Relaxed structures: Fe2O3

In Fe2O3, every Fe atom was replaced by Ti, Cr or Bi. Each began in the structure of Fe2O3, and the atoms and the lattice relaxed within its symmetry.

Fe2O3 (R-3c), spin-polarized, relaxed in PBE (Quantum ESPRESSO) (doubtful: the run may have ended in a false, metastable or unconverged electronic or spin state):
{"group": "R-3c", "cell": {"a": 5.054, "c": 13.876}, "sites": [["Fe", "12c", 0, 0, 0.1412], ["O", "18e", 0, 0.3121, 0.25]]}

Bi2O3 (R-3c), relaxed in r2SCAN (VASP):
{"group": "R-3c", "cell": {"a": 6.362, "c": 13.828}, "sites": [["Bi", "12c", 0, 0, 0.1348], ["O", "18e", 0, 0.2507, 0.75]]}

Bi2O3 (R-3c), relaxed in PBE (Quantum ESPRESSO):
{"group": "R-3c", "cell": {"a": 6.379, "c": 14.369}, "sites": [["Bi", "12c", 0, 0, 0.1381], ["O", "18e", 0, 0.2548, 0.75]]}

Ti2O3 (R-3c), held on the lattice of Fe2O3, relaxed in r2SCAN (VASP):
{"group": "R-3c", "cell": {"a": 5.04, "c": 13.731}, "sites": [["O", "18e", 0, 0.3155, 0.75], ["Ti", "12c", 0, 0, 0.1554]]}

Ti2O3 (R-3c), held on the lattice of Fe2O3, relaxed in PBE (Quantum ESPRESSO):
{"group": "R-3c", "cell": {"a": 5.055, "c": 13.88}, "sites": [["O", "18e", 0, 0.3134, 0.75], ["Ti", "12c", 0, 0, 0.1546]]}
